Relaxed structures: MnGaGe

Films of MnGaGe with (001) faces were cut to different thicknesses. Each has the bulk's composition, and bare surfaces. Indices refer to the conventional cell of the ordered crystal (P4/nmm). The in-plane lattice was held at the bulk's, and all atoms relaxed.

The (001) surface of MnGaGe (P4/nmm), 5.9 Å film, spin-polarized, relaxed in PBE (GPAW):
6
Lattice="3.9429 0 0 0 3.9429 0 0 0 16.463" pbc="T T F"
Ge 1.971 0 6.249
Ga 0 1.971 6.597
Mn 0 0 8.231
Mn 1.971 1.971 8.231
Ga 1.971 0 9.866
Ge 0 1.971 10.213

The (001) surface of MnGaGe (P4/nmm), 11.7 Å film, spin-polarized, relaxed in PBE (GPAW):
12
Lattice="3.9429 0 0 0 3.9429 0 0 0 22.337" pbc="T T F"
Ge 1.971 0 6.295
Ga 0 1.971 6.452
Mn 0 0 8.212
Mn 1.971 1.971 8.212
Ga 1.971 0 9.939
Ge 0 1.971 9.864
Ga 0 1.971 12.398
Ge 1.971 0 12.473
Mn 0 0 14.125
Mn 1.971 1.971 14.125
Ga 1.971 0 15.885
Ge 0 1.971 16.042

The (001) surface of MnGaGe (P4/nmm), 17.6 Å film, spin-polarized, relaxed in PBE (GPAW):
18
Lattice="3.9429 0 0 0 3.9429 0 0 0 28.211" pbc="T T F"
Ge 1.971 0 6.256
Ga 0 1.971 6.45
Mn 0 0 8.198
Mn 1.971 1.971 8.198
Ge 0 1.971 9.845
Ga 1.971 0 9.92
Ga 0 1.971 12.359
Ge 1.971 0 12.456
Mn 0 0 14.106
Mn 1.971 1.971 14.106
Ge 0 1.971 15.755
Ga 1.971 0 15.852
Ga 0 1.971 18.291
Ge 1.971 0 18.366
Mn 0 0 20.013
Mn 1.971 1.971 20.013
Ga 1.971 0 21.761
Ge 0 1.971 21.955
